Monoclinic PbSn4Se5 from first principles

The starting structure is a calculated one from the Alexandria database (agm006089397).

r2SCAN: meta-GGA DFT (our DFT code), gave the structure
PBEsol: plane-wave DFT (our DFT code), relaxed for itself
PET-MAD-S 1.6: machine-learned potential, relaxed for itself

Computing times, on virtual CPUs of a shared AMD EPYC server
Method | k-points | One run
r2SCAN (our DFT code) | 6×6×6 | 1.8 min on 2 CPUs
r2SCAN (VASP) | 6×6×6 | not given
PBEsol (our DFT code) | 6×6×6 | 96 s on 1 CPU
PET-MAD-S 1.6 | n/a | under 1 s on 1 CPU
One run is the wall time to compute the 10-atom cell from scratch, at fixed geometry with those k-points, plus any analysis of its bands, orbitals and charges, which differs between methods.

Formation energy (eV/atom): r2SCAN gives −0.462, PBEsol gives −0.466, PET-MAD-S 1.6 gives −0.471
Volume per atom (Å³): r2SCAN gives 27.68, PBEsol gives 26.71, PET-MAD-S 1.6 gives 27.87
Bulk modulus (GPa): PBEsol gives 55, PET-MAD-S 1.6 gives 49
Shear modulus (GPa): PBEsol gives 32, PET-MAD-S 1.6 gives 25
Debye temperature from elasticity (K): PBEsol gives 241, PET-MAD-S 1.6 gives 215
Highest TO phonon at Γ (cm⁻¹): r2SCAN gives 139, PBEsol gives 140, PET-MAD-S 1.6 gives 139

The polar vibrations of monochalcogenides of Ge, Sn or Pb are sensitive to the pseudopotential, the basis and, with a narrow gap or none, the k-mesh. Under one functional, two programs can differ on them by tens of cm⁻¹, and even on whether the cell is stable, so a difference between methods needn't come from the functional. At 0 K, r2SCAN finds it unstable, with imaginary vibration at the zone centre (down to 47i cm⁻¹), though PBEsol finds no imaginary vibration at the zone centre.

data_PbSn4Se5
_symmetry_space_group_name_H-M 'C2/m'
_symmetry_Int_Tables_number 12
_cell_length_a 14.192
_cell_length_b 4.277
_cell_length_c 10.481
_cell_angle_alpha 90
_cell_angle_beta 119.5
_cell_angle_gamma 90
loop_
_atom_site_label
_atom_site_fract_x
_atom_site_fract_y
_atom_site_fract_z
Se1 0 0 0.5
Se2 0.2018 0 0.3051
Se3 0.3965 0 0.1023
Sn1 0.2004 0 0.7982
Sn2 0.5994 0 0.4002
Pb1 0 0 0

Sn has 6 Se at 2.99 to 3.03 Å; Pb has 6 Se at 3.07 Å.